Relaxed structures: Ca6HfO8

One point defect at a time was put into Ca6HfO8: O vacancy (6-fold site); Ca vacancy; O interstitial. The perfect cell has 30 atoms. Its lattice was held, and the atoms relaxed.

Ca6HfO8 (Fm-3m), relaxed in PBEsol (VASP):
{"group": "Fm-3m", "cell": {"a": 9.486}, "sites": [["Ca", "24d", 0, 0.25, 0.25], ["Hf", "4a", 0, 0, 0], ["O", "8c", 0.25, 0.25, 0.25], ["O", "24e", 0, 0, 0.2202]]}

A neutral O vacancy (6-fold site) in Ca6HfO8 (Fm-3m), 30-atom cell, relaxed in PBEsol (VASP):
{"group": "P-4m2", "cell": {"a": 6.707, "c": 9.486}, "sites": [["Ca", "2e", 0, 0, 0.2516], ["Ca", "2f", 0.5, 0.5, 0.2546], ["Ca", "4h", 0.2466, 0.2466, 0], ["Ca", "4i", 0.2494, 0.2494, 0.5], ["Hf", "2g", 0, 0.5, 0.25], ["O", "1a", 0, 0, 0], ["O", "1c", 0.5, 0.5, 0.5], ["O", "1d", 0, 0, 0.5], ["O", "2g", 0, 0.5, 0.0302], ["O", "2g", 0, 0.5, 0.4707], ["O", "8l", 0.2196, 0.2792, 0.2508]]}

A neutral Ca vacancy in Ca6HfO8 (Fm-3m), 30-atom cell, spin-polarized, relaxed in PBEsol (VASP):
{"group": "Pmmm", "cell": {"a": 6.707, "b": 6.707, "c": 9.486}, "sites": [["Ca", "8A", 0.2471, 0.2548, 0.2447], ["Ca", "1b", 0.5, 0, 0], ["Ca", "1d", 0.5, 0, 0.5], ["Ca", "1g", 0, 0.5, 0.5], ["Hf", "1a", 0, 0, 0], ["Hf", "1h", 0.5, 0.5, 0.5], ["O", "2q", 0, 0, 0.2194], ["O", "2r", 0, 0.5, 0.2661], ["O", "2s", 0.5, 0, 0.2507], ["O", "2t", 0.5, 0.5, 0.2791], ["O", "4y", 0.2308, 0.2042, 0], ["O", "4z", 0.2815, 0.2796, 0.5]]}

A neutral O interstitial in Ca6HfO8 (Fm-3m), 30-atom cell, relaxed in PBEsol (VASP):
31
Lattice="0 4.7429 -4.7429 0 4.7429 4.7429 9.4858 0 0" pbc="T T T"
O 0.006 4.652 -2.653
Ca 2.419 4.633 -2.431
Ca 7.107 4.644 -2.385
Ca 0.01 7.033 -2.401
O 2.369 6.997 -2.381
O 7.122 7.017 -2.365
Ca 4.738 7.06 -2.288
O 4.759 4.665 -2.056
O 9.468 2.007 0
Ca 7.116 2.241 0
Ca 2.355 2.275 0
O 4.74 2.505 0
Hf 4.758 4.506 0
O 2.687 4.633 0
O 6.842 4.606 0
O 4.966 6.627 0
Ca 2.286 6.964 0
Ca 7.242 6.982 0
O 0.016 7.305 0
O 4.316 7.957 0
Hf 0.002 9.402 0
O 2.054 9.441 0
O 7.407 9.378 0
O 4.759 4.665 2.056
Ca 4.738 7.06 2.288
Ca 2.419 4.633 2.431
Ca 7.107 4.644 2.385
Ca 0.01 7.033 2.401
O 2.369 6.997 2.381
O 7.122 7.017 2.365
O 0.006 4.652 2.653
